Computed properties of Co7Au2 (P-31m)

This crystal was modelled from Pd7Au2 (P-31m) by replacing Pd by Co.

Method
PBEsol: plane-wave DFT (VASP), gave the structure
HSE06: hybrid DFT (our DFT code), at the PBEsol geometry
SevenNet-l3i5: machine-learned potential, relaxed for itself

Computing times, on virtual CPUs of a shared AMD EPYC server
Method | k-points | One run
PBEsol (VASP) | 8×8×5 | not given
r2SCAN (GPAW) | 8×8×5 | not given
rMS-RPBEl (VASP) | 8×8×5 | not given
HSE06 (our DFT code) | 8×8×5 | 59 s on 12 CPUs
HSE12s (our DFT code) | 8×8×5 | 74 s on 12 CPUs
SevenNet-l3i5 | n/a | under 1 s on 1 CPU
PBEsol+DMFT (w2dynamics) | 10×10×6 | not given
One run is the wall time to compute the 9-atom cell from scratch, at fixed geometry with those k-points, plus any analysis of its bands, orbitals and charges, which differs between methods. DMFT's k-points and times are for primitive cells, which can have fewer atoms, and one run covers its bands and all the iterations of its loop.

HSE06 tends to make a metal's bands too wide and its moments too large, so a GGA is often nearer to measurement. The density of states is a broadened average over interpolated bands, and can be 20% or more from the value at the Fermi level itself. Bulk Co7Au2 was computed with parallel spins. At its relaxed geometry under PBEsol, the lower of two antiparallel starts ends about 40 meV per magnetic atom higher, and no other order was tried.

Structure
The crystal is trigonal (P-31m). Its primitive cell in POSCAR format:
Co7Au2
1.0
4.4845 0 0
-2.2422 3.8837 0
0 0 6.2207
Co Au
7 2
Direct
0 0 0
0.3234 0 0.3503
0.6766 0 0.6497
0 0.3234 0.3503
0 0.6766 0.6497
0.6766 0.6766 0.3503
0.3234 0.3234 0.6497
0.3333 0.6667 0
0.6667 0.3333 0

Properties
Property | Method and value
Formation energy (eV/atom) | PBEsol gives 0.181, SevenNet-l3i5 gives 0.212
Spin moment per atom (μB) | PBEsol gives 1.29, HSE06 gives 1.55
Volume per atom (Å³) | PBEsol gives 12.04, SevenNet-l3i5 gives 12.96
Bulk modulus (GPa) | SevenNet-l3i5 gives 140
Density of states at E_F (states/eV per atom) | PBEsol gives 0.97, HSE06 gives 0.30
Highest phonon at Γ (cm⁻¹) | SevenNet-l3i5 gives 259

It has no band gap in PBEsol, and the states at the Fermi level are mainly Co d. It has none in HSE06 or HSE12s either. Dynamical mean-field theory (PBEsol+DMFT in w2dynamics; U = 7.3 eV and J = 0.88 eV on Co d) describes the paramagnet at 600 K. Such results depend on U and J. The paramagnet is a metal whose quasiparticles are damped, so its mass enhancement is rough. It has a mass enhancement of 2.7 and unscreened d moments of up to 1.1 μB.

Stability
At 0 K, PBEsol in our DFT code finds no imaginary vibration at the zone centre, though SevenNet-l3i5 finds it unstable, with imaginary vibration at the zone centre (down to 50i cm⁻¹). In PBEsol it is unstable against its elements.